Orthorhombic La2Rh4Zn5In from first principles

La2Rh4Zn5In was derived from LaRh2Zn3 (P6/mmm) by replacing 16.7% of the Zn by In in an ordered pattern.

r2SCAN: meta-GGA DFT, gave the structure
HSE06: hybrid DFT, relaxed for itself
PBEsol: plane-wave DFT, relaxed for itself
PET-OMat-S: machine-learned potential, relaxed for itself

Computing times, on virtual CPUs of a shared Intel Xeon server
Method | k-points | One run
r2SCAN | 6×6×4 | 3.1 min on 2 CPUs
PBEsol | 6×6×4 | 2.7 min on 1 CPU
HSE06 | 6×6×4 | 2.6 min on 12 CPUs
HSEsol | 6×6×4 | 2.8 min on 8 CPUs
PET-OMat-S | n/a | under 1 s on 1 CPU
One run is the wall time to compute the 12-atom cell from scratch, at fixed geometry with those k-points, plus any analysis of its bands, orbitals and charges, which differs between methods.

HSE06 tends to make a metal's bands too wide and its moments too large, so a GGA is often nearer to measurement. The density of states is a broadened average over interpolated bands, and can be 20% or more from the value at the Fermi level itself.

{"space_group": "Cmmm (No. 65)", "abc_angstrom": [5.492, 9.575, 8.292], "angles": [90, 90, 90], "sites": [["In", "2b", 0, 0.5, 0], ["Zn", "2c", 0, 0.5, 0.5], ["Zn", "4e", 0.25, 0.25, 0], ["Zn", "4f", 0.25, 0.25, 0.5], ["Rh", "8n", 0, 0.3262, 0.2565], ["La", "4k", 0, 0, 0.2555]]}

At 0 K, r2SCAN finds no imaginary vibration at the zone centre.

Property | r2SCAN | HSE06 | PBEsol | PET-OMat-S
Formation energy (eV/atom) | −0.562 | −0.640 | −0.493 | −0.514
Volume per atom (Å³) | 18.17 | 18.38 | 17.72 | 18.57
Bulk modulus (GPa) | n/a | n/a | 120 | 98
Density of states within 0.4 eV of E_F (states/eV per atom) | 0.53 | 0.40 | 0.58 | n/a
Shear modulus (GPa) | n/a | n/a | 40 | 36
Debye temperature from elasticity (K) | n/a | n/a | 272 | 262

It has no band gap in r2SCAN. It has none in HSE06 or HSEsol either.